Relaxed structures: SrAu2GeS2Se2

In SrAu2GeS2Se2, every Sr atom was replaced by Ca or Ba. Each began in the structure of SrAu2GeS2Se2, and the atoms and the lattice relaxed within its symmetry.

SrAu2GeS2Se2 (P21212), relaxed in HSE06 (VASP):
{"group": "P2_12_12", "cell": {"a": 7.59, "b": 8.652, "c": 6.519}, "sites": [["Au", "4c", 0.1927, 0.9716, 0.2565], ["Ge", "2a", 0, 0, 0.7612], ["S", "4c", 0.1555, 0.8324, 0.9543], ["Se", "4c", 0.208, 0.1358, 0.5594], ["Sr", "2b", 0, 0.5, 0.1444]]}

SrAu2GeS2Se2 (P21212), relaxed in PBEsol (VASP):
{"group": "P2_12_12", "cell": {"a": 7.542, "b": 8.12, "c": 6.47}, "sites": [["Au", "4c", 0.191, 0.9766, 0.2431], ["Ge", "2a", 0, 0, 0.7499], ["S", "4c", 0.1621, 0.823, 0.944], ["Se", "4c", 0.2003, 0.1568, 0.544], ["Sr", "2b", 0, 0.5, 0.1749]]}

SrAu2GeS2Se2 (P21212), relaxed in r2SCAN (VASP):
{"group": "P2_12_12", "cell": {"a": 7.542, "b": 8.552, "c": 6.508}, "sites": [["Au", "4c", 0.1924, 0.9698, 0.2493], ["Ge", "2a", 0, 0, 0.7538], ["S", "4c", 0.1532, 0.8271, 0.9486], ["Se", "4c", 0.2106, 0.1376, 0.5514], ["Sr", "2b", 0, 0.5, 0.1404]]}

CaAu2GeS2Se2 (P21212), unstable to distortion according to a learned potential, relaxed in PBEsol (VASP):
{"group": "P2_12_12", "cell": {"a": 6.991, "b": 8.407, "c": 6.465}, "sites": [["Au", "4c", 0.2044, 0.9625, 0.2573], ["Ca", "2b", 0, 0.5, 0.1217], ["Ge", "2a", 0, 0, 0.759], ["S", "4c", 0.1633, 0.8205, 0.9533], ["Se", "4c", 0.2346, 0.1345, 0.5578]]}

CaAu2GeS2Se2 (P21212), unstable to distortion according to a learned potential, relaxed in r2SCAN (VASP):
{"group": "P2_12_12", "cell": {"a": 7.066, "b": 8.675, "c": 6.507}, "sites": [["Au", "4c", 0.2058, 0.9653, 0.2571], ["Ca", "2b", 0, 0.5, 0.1209], ["Ge", "2a", 0, 0, 0.7601], ["S", "4c", 0.1609, 0.8273, 0.9544], ["Se", "4c", 0.233, 0.1284, 0.5607]]}

BaAu2GeS2Se2 (P21212), relaxed in PBEsol (VASP):
{"group": "P2_12_12", "cell": {"a": 7.688, "b": 8.159, "c": 6.508}, "sites": [["Au", "4c", 0.0037, 0.323, 0.2601], ["Ba", "2a", 0, 0, 0.7217], ["Ge", "2b", 0, 0.5, 0.7503], ["S", "4c", 0.1708, 0.3371, 0.5564], ["Se", "4c", 0.1818, 0.6722, 0.9552]]}

BaAu2GeS2Se2 (P21212), held on the lattice of SrAu2GeS2Se2, relaxed in HSE06 (VASP):
{"group": "P2_12_12", "cell": {"a": 7.591, "b": 8.656, "c": 6.519}, "sites": [["Au", "4c", 0.1928, 0.9869, 0.2443], ["Ba", "2b", 0, 0.5, 0.2043], ["Ge", "2a", 0, 0, 0.7524], ["S", "4c", 0.1587, 0.8391, 0.9485], ["Se", "4c", 0.1822, 0.1572, 0.5425]]}

BaAu2GeS2Se2 (P21212), held on the lattice of SrAu2GeS2Se2, relaxed in PBEsol (VASP):
{"group": "P2_12_12", "cell": {"a": 7.542, "b": 8.118, "c": 6.471}, "sites": [["Au", "4c", 0.1907, 0.9857, 0.2394], ["Ba", "2b", 0, 0.5, 0.2155], ["Ge", "2a", 0, 0, 0.7481], ["S", "4c", 0.1617, 0.8267, 0.9444], ["Se", "4c", 0.1804, 0.1722, 0.5349]]}

BaAu2GeS2Se2 (P21212), held on the lattice of SrAu2GeS2Se2, relaxed in r2SCAN (VASP):
{"group": "P2_12_12", "cell": {"a": 7.543, "b": 8.551, "c": 6.508}, "sites": [["Au", "4c", 0.1928, 0.9844, 0.2393], ["Ba", "2b", 0, 0.5, 0.2001], ["Ge", "2a", 0, 0, 0.7472], ["S", "4c", 0.1554, 0.8331, 0.9453], ["Se", "4c", 0.1841, 0.1593, 0.536]]}
